Relaxed structures: Zn2TiO4

One point defect at a time was put into Zn2TiO4: Ti vacancy; Zn vacancy; Ti-on-Zn antisite. The perfect cell has 28 atoms. Its lattice was held, and the atoms relaxed.

A neutral Ti vacancy in Zn2TiO4 (Fd-3m), 28-atom cell, spin-polarized, relaxed in r2SCAN:
{"group": "P-4m2", "cell": {"a": 5.963, "c": 8.433}, "sites": [["O", "4j", 0, 0.2493, 0.372], ["O", "4j", 0, 0.2979, 0.8618], ["O", "4k", 0.246, 0.5, 0.6186], ["O", "4k", 0.2638, 0.5, 0.1275], ["Ti", "1c", 0.5, 0.5, 0.5], ["Ti", "2g", 0, 0.5, 0.2462], ["Zn", "4j", 0, 0.2527, 0.6246], ["Zn", "4k", 0.2554, 0.5, 0.8703]]}

A neutral Ti vacancy in Zn2TiO4 (Fd-3m), 28-atom cell, spin-polarized, relaxed in PBEsol:
{"group": "P-4m2", "cell": {"a": 5.954, "c": 8.421}, "sites": [["O", "4j", 0, 0.2496, 0.3735], ["O", "4j", 0, 0.2943, 0.8601], ["O", "4k", 0.2456, 0.5, 0.6182], ["O", "4k", 0.2633, 0.5, 0.128], ["Ti", "1c", 0.5, 0.5, 0.5], ["Ti", "2g", 0, 0.5, 0.247], ["Zn", "4j", 0, 0.2528, 0.625], ["Zn", "4k", 0.2533, 0.5, 0.8713]]}

A neutral Ti vacancy in Zn2TiO4 (Fd-3m), 28-atom cell, spin-polarized, relaxed in r2SCAN+rVV10:
{"group": "P-4m2", "cell": {"a": 5.951, "c": 8.415}, "sites": [["O", "4j", 0, 0.2491, 0.3716], ["O", "4j", 0, 0.2977, 0.8638], ["O", "4k", 0.2458, 0.5, 0.619], ["O", "4k", 0.2644, 0.5, 0.1272], ["Ti", "1c", 0.5, 0.5, 0.5], ["Ti", "2g", 0, 0.5, 0.2459], ["Zn", "4j", 0, 0.2522, 0.6252], ["Zn", "4k", 0.2558, 0.5, 0.87]]}

A neutral Zn vacancy in Zn2TiO4 (Fd-3m), 28-atom cell, spin-polarized, relaxed in r2SCAN:
{"group": "P2/m", "cell": {"a": 5.963, "b": 5.963, "c": 8.433, "beta": 90.0}, "sites": [["O", "2m", 0.001, 0, 0.7705], ["O", "2m", 0.4928, 0, 0.7489], ["O", "2n", 0.0011, 0.5, 0.7517], ["O", "2n", 0.4901, 0.5, 0.7567], ["O", "4o", 0.2527, 0.2571, 0.996], ["O", "4o", 0.2689, 0.2573, 0.5025], ["Ti", "2m", 0.2541, 0, 0.1204], ["Ti", "2n", 0.261, 0.5, 0.3753], ["Zn", "1b", 0, 0.5, 0], ["Zn", "1e", 0.5, 0.5, 0], ["Zn", "1g", 0.5, 0, 0.5], ["Zn", "4o", 0.2342, 0.2457, 0.7406]]}

A neutral Zn vacancy in Zn2TiO4 (Fd-3m), 28-atom cell, spin-polarized, relaxed in PBEsol:
{"group": "P2/m", "cell": {"a": 5.954, "b": 5.954, "c": 8.421, "beta": 90.0}, "sites": [["O", "2m", 0.0018, 0, 0.7706], ["O", "2m", 0.4927, 0, 0.7486], ["O", "2n", 0.0009, 0.5, 0.7527], ["O", "2n", 0.4885, 0.5, 0.757], ["O", "4o", 0.2525, 0.2568, 0.9961], ["O", "4o", 0.2681, 0.258, 0.5022], ["Ti", "2m", 0.254, 0, 0.1204], ["Ti", "2n", 0.2615, 0.5, 0.3751], ["Zn", "1b", 0, 0.5, 0], ["Zn", "1e", 0.5, 0.5, 0], ["Zn", "1g", 0.5, 0, 0.5], ["Zn", "4o", 0.2344, 0.2462, 0.7402]]}

A neutral Zn vacancy in Zn2TiO4 (Fd-3m), 28-atom cell, spin-polarized, relaxed in r2SCAN+rVV10:
{"group": "P2/m", "cell": {"a": 5.951, "b": 5.951, "c": 8.415, "beta": 90.0}, "sites": [["O", "2m", 0.0008, 0, 0.7695], ["O", "2m", 0.4921, 0, 0.7488], ["O", "2n", 0.0013, 0.5, 0.7521], ["O", "2n", 0.4897, 0.5, 0.7566], ["O", "4o", 0.2526, 0.2571, 0.9958], ["O", "4o", 0.2682, 0.2566, 0.5024], ["Ti", "2m", 0.2543, 0, 0.1206], ["Ti", "2n", 0.2608, 0.5, 0.3753], ["Zn", "1b", 0, 0.5, 0], ["Zn", "1e", 0.5, 0.5, 0], ["Zn", "1g", 0.5, 0, 0.5], ["Zn", "4o", 0.2341, 0.2457, 0.7405]]}

A neutral Ti-on-Zn antisite in Zn2TiO4 (Fd-3m), 28-atom cell, spin-polarized, relaxed in r2SCAN:
{"group": "P2/m", "cell": {"a": 5.963, "b": 5.963, "c": 8.433, "beta": 90.0}, "sites": [["O", "2m", 0.0053, 0, 0.2545], ["O", "2m", 0.4929, 0, 0.7468], ["O", "2n", 0.0059, 0.5, 0.7527], ["O", "2n", 0.4949, 0.5, 0.7517], ["O", "4o", 0.2459, 0.2464, 0.4987], ["O", "4o", 0.2501, 0.2521, 0.9985], ["Ti", "1c", 0, 0, 0.5], ["Ti", "2m", 0.2553, 0, 0.1248], ["Ti", "2n", 0.2489, 0.5, 0.3707], ["Zn", "1b", 0, 0.5, 0], ["Zn", "1e", 0.5, 0.5, 0], ["Zn", "1g", 0.5, 0, 0.5], ["Zn", "4o", 0.2505, 0.2507, 0.7513]]}

A neutral Ti-on-Zn antisite in Zn2TiO4 (Fd-3m), 28-atom cell, spin-polarized, relaxed in PBEsol:
{"group": "P2/m", "cell": {"a": 5.954, "b": 5.954, "c": 8.421, "beta": 90.0}, "sites": [["O", "2m", 0.0055, 0, 0.2554], ["O", "2m", 0.4917, 0, 0.7462], ["O", "2n", 0.0055, 0.5, 0.7527], ["O", "2n", 0.4936, 0.5, 0.7501], ["O", "4o", 0.2424, 0.2435, 0.4978], ["O", "4o", 0.2502, 0.2522, 0.999], ["Ti", "1c", 0, 0, 0.5], ["Ti", "2m", 0.2559, 0, 0.1254], ["Ti", "2n", 0.2483, 0.5, 0.3711], ["Zn", "1b", 0, 0.5, 0], ["Zn", "1e", 0.5, 0.5, 0], ["Zn", "1g", 0.5, 0, 0.5], ["Zn", "4o", 0.25, 0.2504, 0.7516]]}

A neutral Ti-on-Zn antisite in Zn2TiO4 (Fd-3m), 28-atom cell, spin-polarized, relaxed in r2SCAN+rVV10:
{"group": "P2/m", "cell": {"a": 5.951, "b": 5.951, "c": 8.415, "beta": 90.0}, "sites": [["O", "2m", 0.0049, 0, 0.2544], ["O", "2m", 0.4927, 0, 0.7468], ["O", "2n", 0.0058, 0.5, 0.7527], ["O", "2n", 0.4944, 0.5, 0.7518], ["O", "4o", 0.2462, 0.2463, 0.499], ["O", "4o", 0.25, 0.2524, 0.9984], ["Ti", "1c", 0, 0, 0.5], ["Ti", "2m", 0.2553, 0, 0.1246], ["Ti", "2n", 0.2493, 0.5, 0.3707], ["Zn", "1b", 0, 0.5, 0], ["Zn", "1e", 0.5, 0.5, 0], ["Zn", "1g", 0.5, 0, 0.5], ["Zn", "4o", 0.2503, 0.2506, 0.7512]]}
